Relaxed structures: TiHf2NbO8

In TiHf2NbO8, every O atom was replaced by S or Se. Each began in the structure of TiHf2NbO8, and the atoms and the lattice relaxed within its symmetry.

TiHf2NbO8 (Cmm2), spin-polarized, relaxed in optB88-vdW (SIESTA):
{"group": "Cmm2", "cell": {"a": 6.748, "b": 6.799, "c": 6.3}, "sites": [["Hf", "2a", 0, 0, 0.9995], ["Hf", "2b", 0, 0.5, 0.7482], ["Nb", "2b", 0, 0.5, 0.2587], ["O", "4d", 0.1923, 0, 0.7416], ["O", "4d", 0.1967, 0, 0.2591], ["O", "4e", 0, 0.3007, 0.4915], ["O", "4e", 0, 0.3064, 0.0056], ["Ti", "2a", 0, 0, 0.4983]]}

TiHf2NbS8 (Cmm2), relaxed in PBEsol (VASP):
{"group": "Cmm2", "cell": {"a": 8.418, "b": 8.488, "c": 6.956}, "sites": [["Hf", "2a", 0, 0, 0.9993], ["Hf", "2b", 0, 0.5, 0.7482], ["Nb", "2b", 0, 0.5, 0.2568], ["S", "4d", 0.1987, 0, 0.7385], ["S", "4d", 0.201, 0, 0.2603], ["S", "4e", 0, 0.2959, 0.4923], ["S", "4e", 0, 0.2994, 0.0085], ["Ti", "2a", 0, 0, 0.4966]]}

TiHf2NbS8 (Cmm2), relaxed in optB88-vdW (SIESTA):
{"group": "Cmm2", "cell": {"a": 8.489, "b": 8.558, "c": 7.117}, "sites": [["Hf", "2a", 0, 0, 0.9993], ["Hf", "2b", 0, 0.5, 0.7478], ["Nb", "2b", 0, 0.5, 0.2575], ["S", "4d", 0.1977, 0, 0.7398], ["S", "4d", 0.1994, 0, 0.2594], ["S", "4e", 0, 0.2973, 0.4929], ["S", "4e", 0, 0.3008, 0.0075], ["Ti", "2a", 0, 0, 0.4962]]}

TiHf2NbSe8 (Cmm2), relaxed in PBEsol (VASP):
{"group": "Cmm2", "cell": {"a": 8.879, "b": 8.949, "c": 7.198}, "sites": [["Hf", "2a", 0, 0, 0.9998], ["Hf", "2b", 0, 0.5, 0.7476], ["Nb", "2b", 0, 0.5, 0.2565], ["Se", "4d", 0.2003, 0, 0.7396], ["Se", "4d", 0.2022, 0, 0.2594], ["Se", "4e", 0, 0.2942, 0.4933], ["Se", "4e", 0, 0.298, 0.0075], ["Ti", "2a", 0, 0, 0.4963]]}

TiHf2NbSe8 (Cmm2), relaxed in optB88-vdW (SIESTA):
{"group": "Cmm2", "cell": {"a": 8.959, "b": 9.03, "c": 7.426}, "sites": [["Hf", "2a", 0, 0, 0.9997], ["Hf", "2b", 0, 0.5, 0.7476], ["Nb", "2b", 0, 0.5, 0.257], ["Se", "4d", 0.1989, 0, 0.7413], ["Se", "4d", 0.2001, 0, 0.2578], ["Se", "4e", 0, 0.2965, 0.4942], ["Se", "4e", 0, 0.2999, 0.0065], ["Ti", "2a", 0, 0, 0.4961]]}
